Cubic ZnHgIn4S8 from first principles

This crystal was built from MgIn2S4 (Fd-3m) by replacing Mg by Zn, then replacing 50% of the Zn by Hg in an ordered pattern.

Structure relaxed by PBE in the program VASP. Also run on that structure: the hybrid HSE06@PBE (GPAW). Relaxed separately: the machine-learned potential PET-OMAD-S.

Computing times, on virtual CPUs of a shared server
Method | k-points | One run
PBE (VASP) | 4×4×4 | not given
SCAN (GPAW) | 4×4×4 | 8.1 min on 4 CPUs
HSE06@PBE (GPAW) | 2×2×2 | 2.1 min on 4 CPUs
PET-OMAD-S | n/a | under 1 s on 1 CPU
One run is the wall time to compute the 14-atom cell from scratch, at fixed geometry with those k-points, plus any analysis of its bands, orbitals and charges, which differs between methods.

Spin-orbit coupling is left out of the properties listed below, though the crystal holds Hg. The formation energy's elemental references include the S8 molecule.

The crystal is cubic (F-43m). Its primitive cell in POSCAR format:
ZnHgIn4S8
1.0
0 5.4525 5.4525
5.4525 0 5.4525
5.4525 5.4525 0
Hg Zn S In
1 1 8 4
Direct
0.5 0.5 0.5
0.75 0.75 0.75
0.3606 0.8798 0.8798
0.3648 0.3648 0.3648
0.9055 0.3648 0.3648
0.8798 0.8798 0.3606
0.8798 0.8798 0.8798
0.3648 0.9055 0.3648
0.3648 0.3648 0.9055
0.8798 0.3606 0.8798
0.1243 0.1243 0.1243
0.1243 0.1243 0.627
0.1243 0.627 0.1243
0.627 0.1243 0.1243

Band gap (eV): PBE gives 0.66, HSE06@PBE gives 1.59
Formation energy (eV/atom): PBE gives −0.522, PET-OMAD-S gives −0.580
Volume per atom (Å³): PBE gives 23.16, PET-OMAD-S gives 22.08
Bulk modulus (GPa): PBE gives 65, PET-OMAD-S gives 71

In PBE the gap is indirect; the valence edge is mainly S p; the conduction edge is mainly S s, In s and Hg s. Local-orbital PBE+D3(BJ) in the program SIESTA disagrees on the formation energy, giving −0.787 eV/atom.

At 0 K, PBE finds no imaginary vibration at the zone centre. Its PBE energy of mixing from ZnIn2S4 and HgIn2S4 in the Fd-3m structure is +8 meV/atom.